Relaxed structures: Hf4Sn12PS31

A second P atom was put on S sites at different distances from the first, in P-doped HfSn3S8. All runs used one cell of 48 atoms, in which the atoms and the lattice relaxed.

Hf4Sn12PS31 (R3m), spin-polarized, relaxed in r2SCAN:
{"group": "R3m", "cell": {"a": 14.849, "c": 17.969}, "sites": [["Hf", "3a", 0, 0, 0.5031], ["Hf", "9b", 0.1704, 0.3407, 0.8318], ["P", "3a", 0, 0, 0.744], ["S", "3a", 0, 0, 0.2553], ["S", "9b", 0.0005, 0.5002, 0.2531], ["S", "9b", 0.0021, 0.501, 0.7463], ["S", "9b", 0.0808, 0.1617, 0.4183], ["S", "9b", 0.0869, 0.1738, 0.9134], ["S", "9b", 0.1623, 0.0811, 0.5849], ["S", "9b", 0.1677, 0.0838, 0.0798], ["S", "18c", 0.0064, 0.2577, 0.7506], ["S", "18c", 0.0873, 0.4165, 0.9181], ["Sn", "9b", 0.0855, 0.171, 0.6684], ["Sn", "9b", 0.1661, 0.0831, 0.3355], ["Sn", "18c", 0.0013, 0.2502, 0.9985]]}

Hf4Sn12PS31 (R3m), spin-polarized, relaxed in PBE:
{"group": "R3m", "cell": {"a": 15.013, "c": 18.075}, "sites": [["Hf", "3a", 0, 0, 0.5032], ["Hf", "9b", 0.171, 0.3421, 0.8312], ["P", "3a", 0, 0, 0.7453], ["S", "3a", 0, 0, 0.2556], ["S", "9b", 0.0013, 0.5006, 0.2532], ["S", "9b", 0.0025, 0.5012, 0.7464], ["S", "9b", 0.0805, 0.161, 0.4189], ["S", "9b", 0.0877, 0.1753, 0.9124], ["S", "9b", 0.1615, 0.0807, 0.5843], ["S", "9b", 0.1678, 0.0839, 0.0796], ["S", "18c", 0.0073, 0.2585, 0.7513], ["S", "18c", 0.088, 0.4166, 0.9178], ["Sn", "9b", 0.0852, 0.1703, 0.6689], ["Sn", "9b", 0.1662, 0.0831, 0.3358], ["Sn", "18c", 0.0014, 0.2504, 0.9982]]}

Hf2Sn6PS15 (Cm), close pair, relaxed in r2SCAN:
{"group": "Cm", "cell": {"a": 14.701, "b": 15.246, "c": 10.384, "beta": 90.17}, "sites": [["Hf", "2a", 0.001, 0, 0.5069], ["Hf", "2a", 0.4914, 0, 0.522], ["Hf", "4b", 0.2544, 0.2575, 0.9901], ["P", "2a", 0.2834, 0, 0.261], ["P", "2a", 0.4463, 0, 0.2767], ["S", "2a", 0.0009, 0, 0.2542], ["S", "2a", 0.0061, 0, 0.7503], ["S", "2a", 0.2409, 0.5, 0.7493], ["S", "2a", 0.248, 0, 0.7445], ["S", "2a", 0.2535, 0.5, 0.2489], ["S", "2a", 0.4965, 0, 0.7621], ["S", "4b", 0.0004, 0.2374, 0.245], ["S", "4b", 0.0047, 0.2473, 0.7502], ["S", "4b", 0.12, 0.3853, 0.5002], ["S", "4b", 0.1226, 0.3688, 0.9968], ["S", "4b", 0.1239, 0.1193, 0.5023], ["S", "4b", 0.1327, 0.132, 0.9942], ["S", "4b", 0.2458, 0.2553, 0.7467], ["S", "4b", 0.2512, 0.2628, 0.2433], ["S", "4b", 0.3746, 0.3829, 0.496], ["S", "4b", 0.3752, 0.1407, 0.9999], ["S", "4b", 0.3773, 0.3757, 0.9983], ["S", "4b", 0.3795, 0.1268, 0.5075], ["Sn", "2a", 0.2481, 0.5, 0.5002], ["Sn", "2a", 0.2542, 0, 0.5004], ["Sn", "4b", 0.0025, 0.244, 0.9962], ["Sn", "4b", 0.1213, 0.3755, 0.749], ["Sn", "4b", 0.1276, 0.1256, 0.747], ["Sn", "4b", 0.3741, 0.1498, 0.2521], ["Sn", "4b", 0.3771, 0.3823, 0.2472]]}

Hf2Sn6PS15 (Cm), close pair, relaxed in PBE:
{"group": "Cm", "cell": {"a": 14.837, "b": 15.465, "c": 10.597, "beta": 90.58}, "sites": [["Hf", "2a", 0.0032, 0, 0.4865], ["Hf", "2a", 0.0121, 0.5, 0.4581], ["Hf", "4b", 0.2415, 0.2404, 0.0143], ["P", "2a", 0.0717, 0.5, 0.698], ["P", "2a", 0.2247, 0.5, 0.733], ["S", "2a", 0.0011, 0.5, 0.2275], ["S", "2a", 0.2459, 0, 0.7521], ["S", "2a", 0.253, 0.5, 0.2568], ["S", "2a", 0.2577, 0, 0.2526], ["S", "2a", 0.4951, 0.5, 0.2488], ["S", "2a", 0.4987, 0.5, 0.7391], ["S", "4b", 0.1201, 0.3784, 0.4949], ["S", "4b", 0.1208, 0.1238, 0.0019], ["S", "4b", 0.1225, 0.3581, 0.0068], ["S", "4b", 0.1273, 0.1164, 0.5059], ["S", "4b", 0.2466, 0.2368, 0.7643], ["S", "4b", 0.2529, 0.2448, 0.2535], ["S", "4b", 0.3629, 0.3672, 0.0086], ["S", "4b", 0.3739, 0.133, 0.0052], ["S", "4b", 0.3808, 0.3811, 0.4936], ["S", "4b", 0.3843, 0.1123, 0.496], ["S", "4b", 0.4943, 0.2522, 0.2476], ["S", "4b", 0.4978, 0.2644, 0.7595], ["Sn", "2a", 0.2519, 0.5, 0.4972], ["Sn", "2a", 0.2541, 0, 0.5015], ["Sn", "4b", 0.1215, 0.117, 0.7533], ["Sn", "4b", 0.1254, 0.3499, 0.7622], ["Sn", "4b", 0.3731, 0.3744, 0.2522], ["Sn", "4b", 0.3757, 0.1251, 0.2503], ["Sn", "4b", 0.494, 0.2583, 0.0044]]}

Hf2Sn6PS15 (C2/m), middle pair, spin-polarized, relaxed in r2SCAN:
{"group": "C2/m", "cell": {"a": 14.708, "b": 14.939, "c": 10.471, "beta": 91.02}, "sites": [["Hf", "4g", 0, 0.2394, 0], ["Hf", "4i", 0.2486, 0.5, 0.4884], ["P", "4i", 0.0051, 0.5, 0.2553], ["S", "4i", 0.0068, 0, 0.253], ["S", "4i", 0.2432, 0.5, 0.2465], ["S", "4i", 0.2479, 0.5, 0.7375], ["S", "8j", 0.0033, 0.2429, 0.2448], ["S", "8j", 0.1205, 0.3654, 0.9964], ["S", "8j", 0.126, 0.12, 0.5001], ["S", "8j", 0.1284, 0.1249, 0.0065], ["S", "8j", 0.1286, 0.3772, 0.4927], ["S", "8j", 0.247, 0.2518, 0.2462], ["Sn", "2c", 0, 0, 0.5], ["Sn", "2d", 0, 0.5, 0.5], ["Sn", "4e", 0.25, 0.25, 0], ["Sn", "8j", 0.1224, 0.3702, 0.2448], ["Sn", "8j", 0.1287, 0.1232, 0.2539]]}

Hf2Sn6PS15 (C2/m), middle pair, spin-polarized, relaxed in PBE:
{"group": "C2/m", "cell": {"a": 14.815, "b": 15.103, "c": 10.573, "beta": 91.31}, "sites": [["Hf", "4g", 0, 0.2382, 0], ["Hf", "4i", 0.2487, 0.5, 0.4866], ["P", "4i", 0.0034, 0.5, 0.255], ["S", "4i", 0.0072, 0, 0.253], ["S", "4i", 0.243, 0.5, 0.2468], ["S", "4i", 0.2471, 0.5, 0.7349], ["S", "8j", 0.003, 0.2422, 0.2434], ["S", "8j", 0.1191, 0.3643, 0.9956], ["S", "8j", 0.1266, 0.1195, 0.5006], ["S", "8j", 0.1284, 0.1249, 0.0071], ["S", "8j", 0.1295, 0.3779, 0.4928], ["S", "8j", 0.2468, 0.2528, 0.2463], ["Sn", "2c", 0, 0, 0.5], ["Sn", "2d", 0, 0.5, 0.5], ["Sn", "4e", 0.25, 0.25, 0], ["Sn", "8j", 0.1213, 0.3706, 0.2446], ["Sn", "8j", 0.1292, 0.1233, 0.2543]]}

Hf2Sn6PS15 (Cm), far pair, spin-polarized, relaxed in r2SCAN:
{"group": "Cm", "cell": {"a": 14.703, "b": 14.888, "c": 10.517, "beta": 90.1}, "sites": [["Hf", "2a", 0.002, 0.5, 0.4686], ["Hf", "2a", 0.4991, 0.5, 0.5089], ["Hf", "4b", 0.2521, 0.2572, 0.9998], ["P", "2a", 0.0032, 0.5, 0.7313], ["P", "2a", 0.2538, 0, 0.2543], ["S", "2a", 0.0051, 0, 0.7524], ["S", "2a", 0.2465, 0.5, 0.746], ["S", "2a", 0.2493, 0, 0.7446], ["S", "2a", 0.2545, 0.5, 0.257], ["S", "2a", 0.4973, 0, 0.2363], ["S", "2a", 0.4999, 0.5, 0.2622], ["S", "4b", 0.0028, 0.2448, 0.7583], ["S", "4b", 0.1222, 0.3794, 0.5026], ["S", "4b", 0.1224, 0.1221, 0.5088], ["S", "4b", 0.1243, 0.3713, 0.0012], ["S", "4b", 0.1312, 0.1295, 0.9998], ["S", "4b", 0.2453, 0.2538, 0.7544], ["S", "4b", 0.2511, 0.2547, 0.2438], ["S", "4b", 0.3744, 0.379, 0.4995], ["S", "4b", 0.375, 0.1343, 0.9961], ["S", "4b", 0.3772, 0.3757, 0.0078], ["S", "4b", 0.3774, 0.1194, 0.4914], ["S", "4b", 0.4949, 0.2494, 0.2464], ["Sn", "2a", 0.2478, 0, 0.5011], ["Sn", "2a", 0.2481, 0.5, 0.5037], ["Sn", "4b", 0.0017, 0.2464, 0.0014], ["Sn", "4b", 0.1217, 0.3748, 0.7547], ["Sn", "4b", 0.1266, 0.1251, 0.7534], ["Sn", "4b", 0.3709, 0.1287, 0.2427], ["Sn", "4b", 0.3757, 0.3765, 0.2545]]}

Hf2Sn6PS15 (Cm), far pair, spin-polarized, relaxed in PBE:
{"group": "Cm", "cell": {"a": 14.814, "b": 15.059, "c": 10.6, "beta": 90.29}, "sites": [["Hf", "2a", 0.0039, 0, 0.504], ["Hf", "2a", 0.0064, 0.5, 0.4636], ["Hf", "4b", 0.25, 0.2564, 0.0039], ["P", "2a", 0.0046, 0.5, 0.729], ["P", "2a", 0.2504, 0, 0.2535], ["S", "2a", 0.0048, 0, 0.7488], ["S", "2a", 0.2446, 0.5, 0.748], ["S", "2a", 0.2496, 0, 0.7444], ["S", "2a", 0.2544, 0.5, 0.2577], ["S", "2a", 0.4993, 0, 0.2345], ["S", "2a", 0.4996, 0.5, 0.2606], ["S", "4b", 0.0016, 0.2442, 0.7568], ["S", "4b", 0.1228, 0.3707, 0.0001], ["S", "4b", 0.1239, 0.1219, 0.508], ["S", "4b", 0.1244, 0.3798, 0.502], ["S", "4b", 0.1295, 0.1302, 0.9998], ["S", "4b", 0.2451, 0.2533, 0.757], ["S", "4b", 0.2496, 0.2542, 0.2452], ["S", "4b", 0.372, 0.1347, 0.9959], ["S", "4b", 0.3746, 0.3747, 0.0081], ["S", "4b", 0.3769, 0.38, 0.5001], ["S", "4b", 0.3838, 0.1174, 0.4962], ["S", "4b", 0.493, 0.248, 0.2462], ["Sn", "2a", 0.2512, 0.5, 0.5052], ["Sn", "2a", 0.2526, 0, 0.5], ["Sn", "4b", 0.1218, 0.3722, 0.7532], ["Sn", "4b", 0.1262, 0.1247, 0.753], ["Sn", "4b", 0.3697, 0.1263, 0.2443], ["Sn", "4b", 0.3749, 0.376, 0.2552], ["Sn", "4b", 0.4994, 0.2532, 0.0005]]}

HfSn3S8 (R3m), relaxed in r2SCAN:
{"group": "R3m", "cell": {"a": 14.772, "c": 18.035}, "sites": [["Hf", "3a", 0, 0, 0.5], ["Hf", "9b", 0.1667, 0.3334, 0.8333], ["S", "3a", 0, 0, 0.2536], ["S", "3a", 0, 0, 0.7464], ["S", "9b", 0, 0.5, 0.7464], ["S", "9b", 0, 0.5, 0.2536], ["S", "9b", 0.0812, 0.1624, 0.4162], ["S", "9b", 0.0855, 0.1709, 0.9171], ["S", "9b", 0.1624, 0.0812, 0.5838], ["S", "9b", 0.1709, 0.0854, 0.0828], ["S", "18c", 0.0043, 0.2521, 0.7495], ["S", "18c", 0.0855, 0.4146, 0.9172], ["Sn", "9b", 0.0833, 0.1667, 0.6667], ["Sn", "9b", 0.1667, 0.0833, 0.3334], ["Sn", "18c", 0, 0.25, 0]]}

HfSn3S8 (R3m), relaxed in PBE:
{"group": "R3m", "cell": {"a": 14.941, "c": 18.146}, "sites": [["Hf", "3a", 0, 0, 0.5], ["Hf", "9b", 0.1667, 0.3335, 0.8333], ["S", "3a", 0, 0, 0.2536], ["S", "3a", 0, 0, 0.7465], ["S", "9b", 0, 0.5, 0.2535], ["S", "9b", 0, 0.5, 0.7464], ["S", "9b", 0.0808, 0.1616, 0.4166], ["S", "9b", 0.0859, 0.1718, 0.9167], ["S", "9b", 0.1616, 0.0808, 0.5835], ["S", "9b", 0.1717, 0.0858, 0.0832], ["S", "18c", 0.0051, 0.2526, 0.7499], ["S", "18c", 0.0859, 0.4142, 0.9168], ["Sn", "9b", 0.0833, 0.1667, 0.6667], ["Sn", "9b", 0.1667, 0.0833, 0.3334], ["Sn", "18c", 0, 0.25, 0]]}
